Relaxed structures: InS

Sheets with different numbers of (0001) layers were taken from layered InS, stacked as in the bulk. Each sheet stands free in vacuum, and its atoms and in-plane lattice relaxed.

InS (R3m), relaxed in PBE+D3(BJ) (Quantum ESPRESSO):
{"group": "R3m", "cell": {"a": 3.877, "c": 24.041}, "sites": [["In", "3a", 0, 0, 0.002], ["In", "3a", 0, 0, 0.8858], ["S", "3a", 0, 0, 0.17], ["S", "3a", 0, 0, 0.3845]]}

A sheet of InS (R3m), 1 layer, relaxed in PBE+D3(BJ) (Quantum ESPRESSO):
4
Lattice="3.867 0 0 -1.9335 3.3489 0 0 0 18.1612" pbc="T T F"
S 1.934 1.116 6.486
In 0 0 7.682
In 0 0 10.479
S 1.934 1.116 11.675

A sheet of InS (R3m), 2 layers, relaxed in PBE+D3(BJ) (Quantum ESPRESSO):
8
Lattice="3.8712 0 0 -1.9356 3.3526 0 0 0 26.1925" pbc="T T F"
S 1.936 1.118 6.48
In 0 0 7.674
In 0 0 10.469
S 1.936 1.118 11.656
S 0 2.235 14.536
In 1.936 1.118 15.723
In 1.936 1.118 18.519
S 0 2.235 19.712

A sheet of InS (R3m), 4 layers, relaxed in PBE+D3(BJ) (Quantum ESPRESSO):
16
Lattice="3.8719 0 0 -1.936 3.3532 0 0 0 42.255" pbc="T T F"
S 1.936 1.118 6.498
In 0 0 7.691
In 0 0 10.486
S 1.936 1.118 11.671
S 0 2.235 14.536
In 1.936 1.118 15.721
In 1.936 1.118 18.514
S 0 2.235 19.698
S 0 0 22.557
In 0 2.235 23.742
In 0 2.235 26.534
S 0 0 27.719
S 1.936 1.118 30.583
In 0 0 31.769
In 0 0 34.564
S 1.936 1.118 35.757
